Trigonal MoZnInF6 from first principles

The starting structure is a calculated one from the Alexandria database (agm005087529).

HSE06: hybrid DFT (our DFT code), gave the structure
r2SCAN: meta-GGA DFT (our DFT code), relaxed for itself
MACE-MPA-0: machine-learned potential, relaxed for itself

Computing times, on virtual CPUs of a shared AMD EPYC server
Method | k-points | One run
HSE06 (our DFT code) | 5×5×4 | 77 s on 4 CPUs
r2SCAN (our DFT code) | 5×5×4 | 68 s on 1 CPU
r2SCAN+rVV10 (our DFT code) | 5×5×4 | 47 s on 1 CPU
HSE12s (VASP) | 3×3×3 | not given
MACE-MPA-0 | n/a | under 1 s on 1 CPU
PBEsol+DMFT (w2dynamics) | 8×8×6 | not given
One run is the wall time to compute the 9-atom cell from scratch, at fixed geometry with those k-points, plus any analysis of its bands, orbitals and charges, which differs between methods. DMFT's k-points and times are for primitive cells, which can have fewer atoms, and one run covers its bands and all the iterations of its loop.

Bulk MoZnInF6 was computed with parallel spins. At its relaxed geometry under PBEsol, the lower of two antiparallel starts ends within 15 meV per magnetic atom, so the true order is left open.

The crystal is trigonal, P312 (No. 149), with a = 5.529 Å, c = 6.009 Å. Its sites are F 6l (1/3, 0.0356, 0.179); Zn 1a (0, 0, 0); Mo 1e (2/3, 1/3, 0); In 1d (1/3, 2/3, 1/2). Zn has 6 F at 2.06 Å; In has 6 F at 2.81 Å; Mo has 6 F at 2.06 Å.

At 0 K, PBEsol in our DFT code finds no imaginary vibration at the zone centre.

Property | HSE06 | r2SCAN | MACE-MPA-0
Band gap (eV) | 3.64 | 2.60 | n/a
Formation energy (eV/atom) | −2.324 | −2.376 | n/a
Spin moment per atom (μB) | 0.33 | 0.33 | n/a
Volume per atom (Å³) | 17.67 | 17.07 | 18.22
Bulk modulus (GPa) | n/a | n/a | 32

Local-orbital LDA in the program SIESTA disagrees on the band gap, giving 1.20 eV. N12 typically makes a semiconductor's gap 0.9 eV too narrow. N12 in the program VASP disagrees on the band gap, giving 1.31 eV. Dynamical mean-field theory (PBEsol+DMFT in w2dynamics; U = 3.7 eV and J = 0.53 eV on Mo d; a static U of 12 eV on F p) describes the paramagnet at 600 K. Such results depend on U and J, and a gap is typically 0.6 eV off. The paramagnet is an insulator, whose states are 54% Mo d just below the gap and 93% just above. It has a gap of about 3.6 eV and unscreened d moments of up to 2.9 μB.